Computed properties of Ag5CdSn2 (Pmm2)

The starting structure is that of Ag3Sn (Pmmn), with 1/6 of the Ag replaced by Cd in one ordered arrangement.

How was it computed?
The geometry is from PBEsol (420 eV cutoff) under symmetry constraints. Values from the machine-learned potential PET-MAD-S 1.6 follow a separate relaxation.

Computing times, on virtual CPUs of a shared Intel Xeon (Granite Rapids) server
Method | k-points | One run
PBEsol | 8×6×7 | 4 min on 1 CPU
r2SCAN | 8×6×7 | 3.1 min on 1 CPU
PET-MAD-S 1.6 | n/a | under 1 s on 1 CPU
One run is the wall time to compute the 8-atom cell from scratch, at fixed geometry with those k-points, plus any analysis of its bands, orbitals and charges, which differs between methods.

The density of states is a broadened average over interpolated bands, and can be 20% or more from the value at the Fermi level itself.

What does the calculation predict?
Property | PBEsol | PET-MAD-S 1.6
Formation energy (eV/atom) | −0.035 | 0.025
Volume per atom (Å³) | 18.77 | 19.42
Bulk modulus (GPa) | 90 | 74
Density of states at E_F (states/eV per atom) | 0.25 | n/a
Shear modulus (GPa) | 25 | 19
Highest phonon at Γ (cm⁻¹) | 159 | 151

It has no band gap in PBEsol.

What is known of its stability?
At 0 K, PBEsol finds no imaginary vibration at the zone centre.

Where are the atoms?
The crystal is orthorhombic (Pmm2). Its primitive cell in JSON:
{"lattice_angstrom": [[4.7425, 0.0, 0.0], [0.0, 0.0, -6.0808], [0.0, 5.2081, 0.0]], "species": ["Ag", "Ag", "Ag", "Ag", "Ag", "Cd", "Sn", "Sn"], "fractional": [[0.0, 0.5, 0.6733], [0.0, 0.2568, 0.1637], [0.5, 0.2552, 0.835], [0.0, 0.7432, 0.1637], [0.5, 0.7448, 0.835], [0.5, 0.0, 0.309], [0.0, 0.0, 0.683], [0.5, 0.5, 0.3373]]}